LuYNi2In (Amm2)

The starting structure is that of Lu2Ni2In (Cmmm), with half of the Lu replaced by Y in one ordered arrangement.

We optimised the atoms and lattice with plane-wave PBEsol in VASP, keeping the symmetry. For comparison we relaxed it with the machine-learned potential MACE-MPA-0.

Computing times, on virtual CPUs of a shared server
Method | k-points | One run
PBEsol (VASP) | 11×11×11 | 3.6 min on 4 CPUs
MACE-MPA-0 | n/a | under 1 s on 1 CPU
One run is the wall time to compute the 5-atom cell from scratch, at fixed geometry with those k-points, plus any analysis of its bands, orbitals and charges, which differs between methods.

The density of states is a broadened average over interpolated bands, and can be 20% or more from the value at the Fermi level itself. The properties listed below are for a state with no moment on Ni.

Formation energy (eV/atom): PBEsol gives −0.564, MACE-MPA-0 gives −0.549
Volume per atom (Å³): PBEsol gives 19.13, MACE-MPA-0 gives 20.13
Bulk modulus (GPa): MACE-MPA-0 gives 81
Density of states at E_F (states/eV per atom): PBEsol gives 0.55

It has no band gap in PBEsol.

At 0 K, MACE-MPA-0 finds no imaginary vibration in a supercell of 80 atoms.

The crystal is orthorhombic (Amm2). Its primitive cell in fractional coordinates:
a, b, c = 3.582, 7.243, 7.243 Å; α, β, γ = 30.61°, 90°, 90°
Ni 0 0.7989 0.7989
Ni 0 0.1965 0.1965
Y 0.5 0.3626 0.3626
In 0 0.002 0.002
Lu 0.5 0.64 0.64